Computed properties of AlCo2Cu (I4/mmm)

This crystal was built from RuCo2Cu (C2/m; itself made from Co by substitution) by replacing Ru by Al.

How was it computed?
The geometry is from PBEsol (VASP, 500 eV cutoff) under symmetry constraints. Values from the machine-learned potential PET-OMat-S follow a separate relaxation.

Computing times, on virtual CPUs of a shared Intel Xeon server
Method | k-points | One run
PBEsol (VASP) | 16×16×9 | 3.8 min on 4 CPUs
PET-OMat-S | n/a | under 1 s on 1 CPU
One run is the wall time to compute the 4-atom cell from scratch, at fixed geometry with those k-points, plus any analysis of its bands, orbitals and charges, which differs between methods.

The cell's proportions changed by 104% as it relaxed. The Fermi velocity is from interpolated bands, which at times puts it 10 to 20% too low. The density of states is a broadened average over interpolated bands, and can be 20% or more from the value at the Fermi level itself. Bulk AlCo2Cu was computed with parallel spins. At its relaxed geometry under PBEsol, the lower of two antiparallel starts ends within 15 meV per magnetic atom, so the true order is left open.

Where are the atoms?
data_AlCo2Cu
_symmetry_space_group_name_H-M 'I4/mmm'
_symmetry_Int_Tables_number 139
_cell_length_a 3.594
_cell_length_b 3.594
_cell_length_c 6.937
_cell_angle_alpha 90
_cell_angle_beta 90
_cell_angle_gamma 90
loop_
_atom_site_label
_atom_site_fract_x
_atom_site_fract_y
_atom_site_fract_z
Co1 0 0.5 0.25
Cu1 0 0 0
Al1 0 0 0.5

What is known of its stability?
At 0 K, PET-OMat-S finds no imaginary vibration in a supercell of 32 atoms.

What does the calculation predict?
Property | Method and value
Formation energy (eV/atom) | PBEsol gives −0.134, PET-OMat-S gives −0.139
Spin moment per atom (μB) | PBEsol gives 0.48
Volume per atom (Å³) | PBEsol gives 11.20, PET-OMat-S gives 11.62
Bulk modulus (GPa) | PET-OMat-S gives 158
Density of states at E_F (states/eV per atom) | PBEsol gives 1.41
Mean Fermi velocity (10⁵ m/s) | PBEsol gives 2.1

It has no band gap in PBEsol, and the states at the Fermi level are mainly Co d.